NbNi3 (P63/mmc)

This crystal was derived from NbIr3 (P63/mmc) by replacing Ir by Ni.

How was it computed?
Our DFT code relaxed the cell in r2SCAN, with our DFT code's soft PAW datasets, plane waves to 500 eV, Gaussian smearing of 0.1 eV. A copy was also relaxed with PBEsol (our DFT code).

Computing times, on virtual CPUs of a shared AMD EPYC server
Method | k-points | One run
r2SCAN (our DFT code) | 8×8×8 | 41 s on 1 CPU
PBEsol (our DFT code) | 8×8×8 | 26 s on 1 CPU
OFR2 (VASP) | 8×8×8 | not given
SCAN (VASP) | 8×8×8 | not given
HSE06 (our DFT code) | 7×7×7 | 42 s on 6 CPUs
One run is the wall time to compute the 8-atom cell from scratch, at fixed geometry with those k-points, plus any analysis of its bands, orbitals and charges, which differs between methods.

The properties listed below are for a state with no moment on Ni. The resistivity is only the part that phonons cause in a perfect, ordered crystal, by the Boltzmann equation with harmonic phonons and no thermal expansion. In tests, half of 74 compounds measured 1.1 to 2 times r2SCAN's value, or 1.2 to 2.1 times PBEsol's, in part from their defects. A quarter measured more, carbides often several times as much, and a few about a third less than was computed. The mean over directions is the inverse of the mean conductivity, and is near a polycrystal's value.

What does the calculation predict?
Property | Method and value
Formation energy (eV/atom) | r2SCAN gives −0.266, PBEsol gives −0.317
Volume per atom (Å³) | r2SCAN gives 12.03, PBEsol gives 11.89
Resistivity from phonons at 300 K (mean over directions), in μΩ cm | r2SCAN gives 27.7, PBEsol gives 25.3
Bulk modulus (GPa) | PBEsol gives 235

It has no band gap in r2SCAN, and the states at the Fermi level are mainly Ni d and Nb d. It has none in HSE06 either.

What is known of its stability?
At 0 K, r2SCAN finds no imaginary vibration in a supercell of 96 atoms.

Where are the atoms?
The crystal is hexagonal (P63/mmc). Its primitive cell in extended XYZ format, in Å:
8
Lattice="5.0915 0 0 -2.5458 4.4094 0 0 0 4.2869" pbc="T T T"
Nb 0 2.94 1.072
Nb 2.546 1.47 3.215
Ni 2.546 2.976 1.072
Ni 0 1.433 3.215
Ni -1.305 3.693 3.215
Ni 3.851 0.716 1.072
Ni 1.241 0.716 1.072
Ni 1.305 3.693 3.215